Computed properties of LaAu2ZnSi2 (P-3m1)

LaAu2ZnSi2 was built from LaAu2ZnGa2 (P-3m1) by replacing Ga by Si.

Structure relaxed by r2SCAN in a DFT program. Relaxed separately: PBEsol.

Computing times, on virtual CPUs of a shared Intel Xeon server
Method | k-points | One run
r2SCAN | 9×9×5 | 63 s on 1 CPU
PBEsol | 9×9×5 | 49 s on 1 CPU
HSE06 | 7×7×4 | 65 s on 2 CPUs
One run is the wall time to compute the 6-atom cell from scratch, at fixed geometry with those k-points, plus any analysis of its bands, orbitals and charges, which differs between methods.

The plasma energy is the unscreened one, from the bands' slopes on the Fermi surface, which was sampled on a fine grid of its own, and not on the k-mesh. It is not the plasmon's energy, which is shifted by transitions between bands. Among metals that have been measured, Drude fits to optical data mostly come within 10% of such values for simple and noble metals. They are up to about 40% lower for transition metals and their compounds, and lower still for strongly correlated ones. The mean over directions is a root mean square. Spin-orbit coupling can matter with Au: in tests on metals with 5d elements, it lowered the plasma energy by 5% typically and 17% at most. The product ρλ of resistivity and mean free path follows from the Fermi surface alone, which was sampled on a fine grid of its own, and not on the k-mesh. It assumes one mean free path λ for all electrons, and gives neither ρ nor λ by itself. The smaller it is, the less resistivity a thin film's or wire's surfaces add. As a guide to real films it is rough: among metals that have been measured, fits to resistivity against thickness match it for some, and are larger for most, at times tenfold. The mean over directions is a harmonic one. Spin-orbit coupling can matter with Au: in tests on W and Pt, it raised ρλ by 10 to 25%.

{"space_group": "P-3m1 (No. 164)", "abc_angstrom": [4.27, 4.27, 7.306], "angles": [90, 90, 120], "sites": [["Zn", "1b", 0, 0, 0.5], ["Si", "2d", 0.6667, 0.3333, 0.2671], ["La", "1a", 0, 0, 0], ["Au", "2d", 0.3333, 0.6667, 0.3241]]}

At 0 K, PBEsol finds an imaginary vibration in a supercell of 192 atoms, which may only come from too few k-points.

Formation energy (eV/atom): r2SCAN gives −0.471, PBEsol gives −0.498
Volume per atom (Å³): r2SCAN gives 19.23, PBEsol gives 18.61
Drude plasma energy (mean over directions), in eV: r2SCAN gives 4.34, PBEsol gives 4.27
Resistivity times mean free path, ρλ (mean over directions), in 10⁻¹⁶ Ω m²: r2SCAN gives 16.7, PBEsol gives 16.9

It has no band gap in r2SCAN. It has none in HSE06 either.